Crystal record: In3Ga2NSb4 (Imm2)

This crystal was derived from In3Ga2PSb4 (Imm2; itself made from InSb by substitution) by replacing P by N.

r2SCAN: meta-GGA DFT (VASP), gave the structure
PBEsol: plane-wave DFT (VASP), relaxed for itself
PET-MAD-S 1.6: machine-learned potential, relaxed for itself

Computing times, on virtual CPUs of a shared Intel Xeon server
Method | k-points | One run
r2SCAN (VASP) | 7×7×7 | 2.8 min on 12 CPUs
PBEsol (VASP) | 7×7×7 | 2.2 min on 8 CPUs
TM (VASP) | 7×7×7 | 5 min on 6 CPUs
HSE06 (VASP) | 4×4×4 | 51 min on 16 CPUs
PET-MAD-S 1.6 | n/a | under 1 s on 1 CPU
One run is the wall time to compute the 10-atom cell from scratch, at fixed geometry with those k-points, plus any analysis of its bands, orbitals and charges, which differs between methods.

A machine-learned potential finds that this structure, once disturbed, distorts and gains at least 76 meV per atom. The density of states is a broadened average over interpolated bands, and can be 20% or more from the value at the Fermi level itself.

The crystal is orthorhombic (Imm2). Its primitive cell in fractional coordinates:
a, b, c = 4.257, 4.32, 15.49 Å; α, β, γ = 98.02°, 82.1°, 90°
N 0.7411 0.7589 0.5177
Ga 0.6152 0.3848 0.7696
Ga 0.2165 0.7835 0.5671
In 0.0055 0.9945 0.9891
In 0.7718 0.2282 0.4563
In 0.3886 0.6114 0.2228
Sb 0.1661 0.3339 0.6678
Sb 0.3322 0.1678 0.3357
Sb 0.9482 0.5518 0.1036
Sb 0.5649 0.9351 0.8702

Formation energy (eV/atom): r2SCAN gives 0.005, PBEsol gives 0.109, PET-MAD-S 1.6 gives 0.003
Volume per atom (Å³): r2SCAN gives 27.94, PBEsol gives 27.51, PET-MAD-S 1.6 gives 27.81
Density of states at E_F (states/eV per atom): r2SCAN gives 0.14, PBEsol gives 0.17

It has no band gap in r2SCAN. r2SCAN-L in the program VASP has no result, as it failed a test of convergence.

At 0 K, PET-MAD-S 1.6 finds it unstable, with imaginary vibration at the zone centre (down to 190i cm⁻¹).